Relaxed structures: InGaAlAs3

One point defect at a time was put into InGaAlAs3: Al-on-Ga antisite (site 2 of 2); In-on-Ga antisite (site 2 of 2); As vacancy (site 1 of 6). The perfect cell has 24 atoms. Its lattice was held, and the atoms relaxed.

A neutral Al-on-Ga antisite (site 2 of 2) in InGaAlAs3 (P1), 24-atom cell, relaxed in PBE (GPAW):
24
Lattice="0.0012 8.3277 -0.0005 -2.4044 -4.1646 6.805 10.8198 -2.0804 0.0012" pbc="T T T"
Ga 10.788 -2.079 0.011
Ga 10.787 2.084 0.009
As 4.472 2.083 0.413
As 4.453 6.246 0.403
Ga 6.812 -2.081 1.139
Al 6.818 2.082 1.138
As 0.494 2.083 1.346
As 0.493 6.246 1.345
Al 2.838 -2.082 2.27
Al 2.842 2.083 2.267
As 7.102 0.01 2.517
As 7.1 4.153 2.515
In 9.596 0.001 3.363
In 9.594 4.164 3.361
As 3.269 0 3.608
As 3.27 4.164 3.608
Al 5.606 -4.161 4.54
Al 5.606 -0.001 4.54
As -0.874 -0.002 4.895
As -0.871 4.164 4.897
In 1.628 -4.159 5.69
In 1.627 -0.004 5.688
As 5.992 2.083 5.948
As 5.982 -2.081 5.956

A neutral In-on-Ga antisite (site 2 of 2) in InGaAlAs3 (P1), 24-atom cell, relaxed in PBE (GPAW):
24
Lattice="0.0012 8.3277 -0.0005 -2.4044 -4.1646 6.805 10.8198 -2.0804 0.0012" pbc="T T T"
Ga 10.781 -2.08 0.01
Ga 0.004 4.166 0.002
As 4.332 2.074 0.367
As 4.459 6.252 0.408
Ga 6.812 -2.082 1.139
In 6.82 2.083 1.132
As 0.47 2.081 1.349
As 0.499 6.249 1.344
Al 2.841 -2.082 2.271
Al 2.804 2.083 2.277
As 7.112 -0.082 2.578
As 7.131 4.246 2.583
In -1.195 -2.066 3.378
In 9.593 -0.016 3.369
As 3.277 0.001 3.604
As 3.269 4.163 3.608
Al 5.606 -4.16 4.542
Al 5.606 -0.002 4.543
As -0.837 0.009 4.905
As -0.899 4.154 4.882
In 1.645 0.017 5.682
In 1.598 4.143 5.665
As 6.069 -2.08 5.873
As 5.987 2.082 5.949

A neutral As vacancy (site 1 of 6) in InGaAlAs3 (P1), 24-atom cell, relaxed in PBE (GPAW):
23
Lattice="0.0012 8.3277 -0.0005 -2.4044 -4.1646 6.805 10.8198 -2.0804 0.0012" pbc="T T T"
Ga -0.032 4.04 0.135
As 4.457 6.238 0.434
As 4.35 2.112 0.474
Ga 6.814 -2.047 1.203
Ga 6.78 2.053 1.165
As 0.44 6.232 1.43
Al 2.811 -2.048 2.26
As 7.316 0.017 2.546
Al 2.951 2.105 2.481
As 7.098 4.163 2.532
In -0.665 2.128 2.769
In 9.561 -4.036 3.51
As 3.243 -0.031 3.689
As 3.198 4.238 3.706
Al 5.595 -4.131 4.536
Al 5.672 -0.024 4.496
As -0.889 4.078 4.75
As -0.992 0.258 4.866
In 1.483 0.01 5.714
In 1.513 -4.157 5.785
As 5.918 2.07 5.923
As 5.956 -2.072 5.958
Ga 8.31 1.713 6.559
